LaNi3Sn2 (P6/mmm)

This crystal was derived from LaRu3Sn2 (P63/m; itself made from LaRu3Si2 by substitution) by replacing Ru by Ni.

How was it computed?
Structure relaxed by PBE in the program GPAW. Relaxed separately: the machine-learned potential PET-OMat-S.

Computing times, on virtual CPUs of a shared server
Method | k-points | One run
PBE (GPAW) | 7×7×8 | 2.6 min on 4 CPUs
PET-OMat-S | n/a | under 1 s on 1 CPU
One run is the wall time to compute the 6-atom cell from scratch, at fixed geometry with those k-points, plus any analysis of its bands, orbitals and charges, which differs between methods.

A machine-learned potential finds that this structure, once disturbed, distorts and gains at least 37 meV per atom. The density of states is a broadened average over interpolated bands, and can be 20% or more from the value at the Fermi level itself. The properties listed below are for a state with no moment on Ni.

Where are the atoms?
The crystal is hexagonal (P6/mmm). Its primitive cell in JSON:
{"lattice_angstrom": [[5.7221, 0.0, 0.0], [-2.861, 4.9555, 0.0], [0.0, 0.0, 3.9946]], "species": ["Ni", "Ni", "Ni", "Sn", "Sn", "La"], "fractional": [[0.5, 0.0, 0.5], [0.5, 0.5, 0.5], [0.0, 0.5, 0.5], [0.3333, 0.6667, 0.0], [0.6667, 0.3333, 0.0], [0.0, 0.0, 0.0]]}

What does the calculation predict?
Property | Method and value
Formation energy (eV/atom) | PBE gives −0.316, PET-OMat-S gives −0.333
Volume per atom (Å³) | PBE gives 18.88, PET-OMat-S gives 18.70
Bulk modulus (GPa) | PET-OMat-S gives 102
Density of states at E_F (states/eV per atom) | PBE gives 1.03

It has no band gap in PBE, and the states at the Fermi level are mainly Ni d.

What is known of its stability?
At 0 K, PET-OMat-S finds it unstable, with imaginary vibration at the zone centre (down to 51i cm⁻¹).